Relaxed structures: TeO2

In TeO2, one Te atom in 8 was replaced by Sc, Mn or Pb. All runs used one cell of 24 atoms, in which the atoms and the lattice relaxed.

TeO2 (P212121), relaxed in r2SCAN (VASP):
{"group": "P2_12_12_1", "cell": {"a": 4.407, "b": 4.871, "c": 8.762}, "sites": [["O", "4a", 0.1724, 0.2459, 0.2245], ["O", "4a", 0.2251, 0.3569, 0.54], ["Te", "4a", 0.1204, 0.0305, 0.3977]]}

Mn substituting for Te in TeO2 (P212121), 1 in 8, spin-polarized, relaxed in r2SCAN (VASP):
24
Lattice="-4.4783 5.0344 0.0443 -4.289 -4.8763 0.1111 4.2314 -0.133 8.531" pbc="T T T"
O -3.226 3.13 0.215
O -3.132 -1.657 0.481
Te -4.886 -2.267 0.918
Te -4.876 2.82 1.067
O -3.764 1.231 1.963
O -3.646 -3.473 2.135
O -5.28 -1.173 2.375
O -0.1 -1.224 2.593
Mn 0.223 0.422 3.361
Te -4.055 0.155 3.466
O -1.418 0.739 3.843
O -5.82 0.697 3.996
O 0.773 1.478 4.771
O -3.599 1.717 4.758
Te -1.755 -2.742 5.186
Te -1.838 2.302 5.18
O -3.052 -1.188 6.161
O 1.461 -1.352 6.258
O -1.431 -3.694 6.744
O -1.55 1.244 6.69
Te -2.786 -0.183 7.693
Te 1.563 -0.242 7.746
O -1.058 -0.811 8.158
O 3.3 -0.664 8.436

Mn substituting for Te in TeO2 (P212121), 1 in 8, spin-polarized, relaxed in PBEsol (VASP):
24
Lattice="-4.3016 5.0823 0.045 -4.1324 -4.934 0.1198 4.0576 -0.1373 8.3257" pbc="T T T"
O -3.071 3.151 0.185
O -2.993 -1.699 0.494
Te -4.785 -2.35 0.895
Te -4.752 2.85 1.056
O -3.598 1.167 1.836
O -3.479 -3.64 2.019
O -5.13 -1.3 2.418
O -0.082 -1.277 2.618
Mn 0.305 0.399 3.307
Te -3.851 0.118 3.389
O -1.356 0.713 3.759
O -5.666 0.694 3.893
O 0.713 1.597 4.647
O -3.494 1.708 4.667
Te -1.593 -2.746 5.074
Te -1.69 2.333 5.055
O -3.016 -1.098 5.941
O 1.321 -1.297 6.014
O -1.454 1.336 6.639
O -1.339 -3.688 6.668
Te -2.769 -0.156 7.53
Te 1.384 -0.244 7.568
O -1.006 -0.842 7.947
O 3.183 -0.678 8.221
